Monoclinic CuPd7Al4 from first principles

CuPd7Al4 was modelled from Pd2Al (Pnma) by replacing 12.5% of the Pd by Cu in an ordered pattern.

How was it computed?
VASP relaxed the cell in r2SCAN, with PBE PAW potentials (Al, Cu, Pd), a 500 eV cutoff, Gaussian smearing of 0.1 eV. A copy was also relaxed with the machine-learned potential PET-OMat-S.

Computing times, on virtual CPUs of a shared Intel Xeon server
Method | k-points | One run
r2SCAN (VASP) | 6×7×4 | not given
r2SCAN (GPAW) | 6×7×4 | 7.8 min on 8 CPUs
PET-OMat-S | n/a | under 1 s on 1 CPU
One run is the wall time to compute the 12-atom cell from scratch, at fixed geometry with those k-points, plus any analysis of its bands, orbitals and charges, which differs between methods.

The density of states is a broadened average over interpolated bands, and can be 20% or more from the value at the Fermi level itself.

Where are the atoms?
data_CuPd7Al4
_symmetry_space_group_name_H-M 'Pm'
_symmetry_Int_Tables_number 6
_cell_length_a 5.348
_cell_length_b 4.059
_cell_length_c 7.818
_cell_angle_alpha 90
_cell_angle_beta 91.31
_cell_angle_gamma 90
loop_
_atom_site_label
_atom_site_fract_x
_atom_site_fract_y
_atom_site_fract_z
Al1 0.6841 0.5 0.6059
Al2 0.2949 0 0.3979
Al3 0.8296 0 0.0995
Al4 0.1945 0.5 0.8984
Cu1 0.5546 0.5 0.2737
Pd1 0.4517 0 0.7137
Pd2 0.9538 0 0.7859
Pd3 0.0535 0.5 0.2179
Pd4 0.6691 0.5 0.937
Pd5 0.3524 0 0.0758
Pd6 0.8056 0 0.4262
Pd7 0.1561 0.5 0.5683

What does the calculation predict?
Formation energy (eV/atom): r2SCAN gives −0.782, PET-OMat-S gives −0.770
Volume per atom (Å³): r2SCAN gives 14.14, PET-OMat-S gives 14.48
Bulk modulus (GPa): PET-OMat-S gives 152
Density of states within 0.4 eV of E_F (states/eV per atom): r2SCAN gives 0.33

It has no band gap in r2SCAN, and the states at the Fermi level are mainly Pd d.

What is known of its stability?
At 0 K, PET-OMat-S finds no imaginary vibration in a supercell of 48 atoms. Its r2SCAN energy of mixing from Pd2Al and Cu2Al in the Pnma structure is −24 meV/atom.